Relaxed structures: Li2BaCd2Ge2

In Li2BaCd2Ge2, a fraction x of the Ge atoms was replaced by Si. Every composition used one cell of 14 atoms with 4 of these sites, and the atoms and the lattice relaxed.

Li2BaCd2Ge2 (C2/m), relaxed in PBEsol (VASP):
{"group": "C2/m", "cell": {"a": 7.885, "b": 4.543, "c": 9.0, "beta": 106.86}, "sites": [["Ba", "2a", 0, 0, 0], ["Cd", "4i", 0.0609, 0.5, 0.6819], ["Ge", "4i", 0.2497, 0, 0.748], ["Li", "4i", 0.1434, 0, 0.4304]]}

Li2BaCd2Si2 (C2/m), relaxed in PBEsol (VASP):
{"group": "C2/m", "cell": {"a": 7.774, "b": 4.476, "c": 9.01, "beta": 106.57}, "sites": [["Ba", "2a", 0, 0, 0], ["Cd", "4i", 0.0627, 0.5, 0.6876], ["Li", "4i", 0.1429, 0, 0.4289], ["Si", "4i", 0.2476, 0, 0.7415]]}
